Relaxed structures: Zr2TiS2Se4

In Zr2TiS2Se4, every Ti atom was replaced by V, Sn or Pt. Each began in the structure of Zr2TiS2Se4, and the atoms and the lattice relaxed within its symmetry.

Zr2VS2Se4 (P3m1), spin-polarized, unstable to distortion according to a learned potential, relaxed in r2SCAN+D3(BJ):
{"group": "P3m1", "cell": {"a": 3.642, "c": 17.936}, "sites": [["S", "1b", "1/3", "2/3", 0.7438], ["S", "1c", "2/3", "1/3", 0.5815], ["Se", "1b", "1/3", "2/3", 0.0917], ["Se", "1b", "1/3", "2/3", 0.4167], ["Se", "1c", "2/3", "1/3", 0.2566], ["Se", "1c", "2/3", "1/3", 0.9098], ["V", "1a", 0, 0, 0.3367], ["Zr", "1a", 0, 0, 0.0007], ["Zr", "1a", 0, 0, 0.6625]]}

Zr2VS2Se4 (P3m1), spin-polarized, unstable to distortion according to a learned potential, relaxed in rVV10:
{"group": "P3m1", "cell": {"a": 3.675, "c": 17.993}, "sites": [["S", "1b", "1/3", "2/3", 0.7446], ["S", "1c", "2/3", "1/3", 0.5806], ["Se", "1b", "1/3", "2/3", 0.0929], ["Se", "1b", "1/3", "2/3", 0.4182], ["Se", "1c", "2/3", "1/3", 0.2559], ["Se", "1c", "2/3", "1/3", 0.9079], ["V", "1a", 0, 0, 0.3372], ["Zr", "1a", 0, 0, 0.0003], ["Zr", "1a", 0, 0, 0.6625]]}

Zr2SnS2Se4 (P3m1), relaxed in r2SCAN+D3(BJ):
{"group": "P3m1", "cell": {"a": 3.759, "c": 18.272}, "sites": [["S", "1b", "1/3", "2/3", 0.7444], ["S", "1c", "2/3", "1/3", 0.5912], ["Se", "1b", "1/3", "2/3", 0.0818], ["Se", "1b", "1/3", "2/3", 0.424], ["Se", "1c", "2/3", "1/3", 0.2496], ["Se", "1c", "2/3", "1/3", 0.909], ["Sn", "1a", 0, 0, 0.3368], ["Zr", "1a", 0, 0, 0.6678], ["Zr", "1a", 0, 0, 0.9954]]}

Zr2SnS2Se4 (P3m1), relaxed in rVV10:
{"group": "P3m1", "cell": {"a": 3.811, "c": 18.217}, "sites": [["S", "1b", "1/3", "2/3", 0.7452], ["S", "1c", "2/3", "1/3", 0.5904], ["Se", "1b", "1/3", "2/3", 0.0832], ["Se", "1b", "1/3", "2/3", 0.4273], ["Se", "1c", "2/3", "1/3", 0.2467], ["Se", "1c", "2/3", "1/3", 0.9072], ["Sn", "1a", 0, 0, 0.337], ["Zr", "1a", 0, 0, 0.6679], ["Zr", "1a", 0, 0, 0.9951]]}

Zr2PtS2Se4 (P3m1), relaxed in r2SCAN+D3(BJ):
{"group": "P3m1", "cell": {"a": 3.717, "c": 17.504}, "sites": [["Pt", "1a", 0, 0, 0.3366], ["S", "1b", "1/3", "2/3", 0.7409], ["S", "1c", "2/3", "1/3", 0.5786], ["Se", "1b", "1/3", "2/3", 0.0948], ["Se", "1b", "1/3", "2/3", 0.4111], ["Se", "1c", "2/3", "1/3", 0.2623], ["Se", "1c", "2/3", "1/3", 0.9123], ["Zr", "1a", 0, 0, 0.0035], ["Zr", "1a", 0, 0, 0.6599]]}

Zr2PtS2Se4 (P3m1), relaxed in rVV10:
{"group": "P3m1", "cell": {"a": 3.769, "c": 17.469}, "sites": [["Pt", "1a", 0, 0, 0.3369], ["S", "1b", "1/3", "2/3", 0.7417], ["S", "1c", "2/3", "1/3", 0.5778], ["Se", "1b", "1/3", "2/3", 0.0962], ["Se", "1b", "1/3", "2/3", 0.4138], ["Se", "1c", "2/3", "1/3", 0.2601], ["Se", "1c", "2/3", "1/3", 0.9104], ["Zr", "1a", 0, 0, 0.0031], ["Zr", "1a", 0, 0, 0.66]]}

Zr2SnS2Se4 (P3m1), held on the lattice of Zr2TiS2Se4, relaxed in r2SCAN+D3(BJ):
{"group": "P3m1", "cell": {"a": 3.672, "c": 18.031}, "sites": [["S", "1b", "1/3", "2/3", 0.7473], ["S", "1c", "2/3", "1/3", 0.588], ["Se", "1b", "1/3", "2/3", 0.0847], ["Se", "1b", "1/3", "2/3", 0.4266], ["Se", "1c", "2/3", "1/3", 0.2474], ["Se", "1c", "2/3", "1/3", 0.906], ["Sn", "1a", 0, 0, 0.3371], ["Zr", "1a", 0, 0, 0.6677], ["Zr", "1a", 0, 0, 0.9953]]}

Zr2SnS2Se4 (P3m1), held on the lattice of Zr2TiS2Se4, relaxed in rVV10:
{"group": "P3m1", "cell": {"a": 3.704, "c": 18.095}, "sites": [["S", "1b", "1/3", "2/3", 0.7481], ["S", "1c", "2/3", "1/3", 0.5872], ["Se", "1b", "1/3", "2/3", 0.086], ["Se", "1b", "1/3", "2/3", 0.4296], ["Se", "1c", "2/3", "1/3", 0.2449], ["Se", "1c", "2/3", "1/3", 0.9042], ["Sn", "1a", 0, 0, 0.3374], ["Zr", "1a", 0, 0, 0.6677], ["Zr", "1a", 0, 0, 0.9949]]}
